Hf2CS (R-3m)

This crystal was derived from Hf2CSe (R-3m) by replacing Se by S.

The geometry is from r2SCAN (our DFT code, 500 eV cutoff) under symmetry constraints. Values from PBEsol (our DFT code) follow a separate relaxation.

Computing times, on virtual CPUs of a shared AMD EPYC server
Method | k-points | One run
r2SCAN (our DFT code) | 12×12×12 | 59 s on 1 CPU
PBEsol (our DFT code) | 12×12×12 | 31 s on 1 CPU
rSCAN (GPAW) | 12×12×12 | not given
r2SCAN-L (VASP) | 12×12×12 | not given
HSE06 (our DFT code) | 10×10×10 | 40 s on 6 CPUs
HSEsol (our DFT code) | 10×10×10 | 45 s on 6 CPUs
One run is the wall time to compute the 4-atom cell from scratch, at fixed geometry with those k-points, plus any analysis of its bands, orbitals and charges, which differs between methods.

The formation energy's elemental references include diamond-cubic C and the S8 molecule. The plasma energy is the unscreened one, from the bands' slopes on the Fermi surface, which was sampled on a fine grid of its own, and not on the k-mesh. It is not the plasmon's energy, which is shifted by transitions between bands. Among metals that have been measured, Drude fits to optical data mostly come within 10% of such values for simple and noble metals. They are up to about 40% lower for transition metals and their compounds, and lower still for strongly correlated ones. The mean over directions is a root mean square, and can be far from the value in any one direction: here the values in the basal plane and along c differ by a factor of up to 2.7. Spin-orbit coupling can matter with Hf: in tests on metals with 5d elements, it lowered the plasma energy by 5% typically and 17% at most. The resistivity is only the part that phonons cause in a perfect, ordered crystal, by the Boltzmann equation with harmonic phonons and no thermal expansion. In tests, half of 74 compounds measured 1.1 to 2 times r2SCAN's value, or 1.2 to 2.1 times PBEsol's, in part from their defects. A quarter measured more, carbides often several times as much, and a few about a third less than was computed. Spin-orbit coupling is left out, and can matter with Hf: in tests with Ta, W, Re, Ir and Pt, leaving it out put the resistivity 4 to 36% low. The mean over directions is the inverse of the mean conductivity, and is near a polycrystal's value.

The crystal is trigonal (R-3m). Its primitive cell in fractional coordinates:
a, b, c = 3.405, 3.405, 6.311 Å; α, β, γ = 105.65°, 90°, 120°
C 0 0 0
S 0.5 0 0.5
Hf 0.7315 0.463 0.1946
Hf 0.2685 0.537 0.8054

Formation energy (eV/atom): r2SCAN gives −1.441, PBEsol gives −1.346
Volume per atom (Å³): r2SCAN gives 15.06, PBEsol gives 14.67
Resistivity from phonons at 300 K (mean over directions), in μΩ cm: r2SCAN gives 35.1, PBEsol gives 29.8
Drude plasma energy (mean over directions), in eV: r2SCAN gives 3.35, PBEsol gives 3.61

It has no band gap in r2SCAN, and the states at the Fermi level are mainly Hf d. It has none in HSE06 or HSEsol either.

A sample of this composition has been made, with a cell that fits P63/mmc (Rackl, 2020).

At 0 K, r2SCAN finds no imaginary vibration in a supercell of 500 atoms.